Relaxed structures: HfZr2TiO8

A uniaxial stress strained HfZr2TiO8 along [110]. Positive strain is tensile. The atoms and the rest of the lattice relaxed, so that the only stress is the imposed one.

HfZr2TiO8 (I-4), -2% uniaxial strain along [110], relaxed in PBEsol (Quantum ESPRESSO):
{"group": "C2", "cell": {"a": 6.949, "b": 10.369, "c": 5.009, "beta": 133.81}, "sites": [["Hf", "2b", 0, 0.7536, 0.5], ["O", "4c", 0.1994, 0.6572, 0.4014], ["O", "4c", 0.2147, 0.0929, 0.0003], ["O", "4c", 0.2189, 0.3453, 0.9991], ["O", "4c", 0.2282, 0.9067, 0.4623], ["Ti", "2a", 0, 0.9892, 0], ["Zr", "2a", 0, 0.5019, 0], ["Zr", "2b", 0, 0.251, 0.5]]}

HfZr2TiO8 (I-4), -1% uniaxial strain along [110], relaxed in PBEsol (Quantum ESPRESSO):
{"group": "C2", "cell": {"a": 7.02, "b": 10.363, "c": 5.013, "beta": 134.39}, "sites": [["Hf", "2b", 0, 0.7516, 0.5], ["O", "4c", 0.2034, 0.6567, 0.4077], ["O", "4c", 0.2144, 0.345, 0.9996], ["O", "4c", 0.2199, 0.0933, 0.0039], ["O", "4c", 0.2245, 0.9065, 0.4548], ["Ti", "2a", 0, 0.994, 0], ["Zr", "2a", 0, 0.501, 0], ["Zr", "2b", 0, 0.2506, 0.5]]}

HfZr2TiO8 (I-4), +1% uniaxial strain along [110], relaxed in PBEsol (Quantum ESPRESSO):
{"group": "C2", "cell": {"a": 7.016, "b": 10.366, "c": 5.011, "beta": 134.39}, "sites": [["Hf", "2b", 0, 0.2484, 0.5], ["O", "4c", 0.2035, 0.3434, 0.4079], ["O", "4c", 0.2145, 0.655, 0.9997], ["O", "4c", 0.2199, 0.9067, 0.0038], ["O", "4c", 0.2246, 0.0935, 0.4549], ["Ti", "2a", 0, 0.006, 0], ["Zr", "2a", 0, 0.499, 0], ["Zr", "2b", 0, 0.7494, 0.5]]}

HfZr2TiO8 (I-4), +2% uniaxial strain along [110], relaxed in PBEsol (Quantum ESPRESSO):
{"group": "C2", "cell": {"a": 6.951, "b": 10.366, "c": 5.011, "beta": 133.81}, "sites": [["Hf", "2b", 0, 0.2464, 0.5], ["O", "4c", 0.1993, 0.3428, 0.4012], ["O", "4c", 0.2147, 0.9071, 0.0004], ["O", "4c", 0.2188, 0.6547, 0.9991], ["O", "4c", 0.2282, 0.0934, 0.4622], ["Ti", "2a", 0, 0.0108, 0], ["Zr", "2a", 0, 0.4981, 0], ["Zr", "2b", 0, 0.749, 0.5]]}

HfZr2TiO8 (I-4), +2% uniaxial strain along [110], other dimensions held, relaxed in PBEsol (Quantum ESPRESSO):
{"group": "C2", "cell": {"a": 7.091, "b": 10.364, "c": 5.064, "beta": 134.43}, "sites": [["Hf", "2b", 0, 0.2483, 0.5], ["O", "4c", 0.2024, 0.3423, 0.4053], ["O", "4c", 0.2119, 0.6563, 0.9995], ["O", "4c", 0.2203, 0.9077, 0.0048], ["O", "4c", 0.2232, 0.0926, 0.453], ["Ti", "2a", 0, 0.0055, 0], ["Zr", "2a", 0, 0.4991, 0], ["Zr", "2b", 0, 0.7492, 0.5]]}
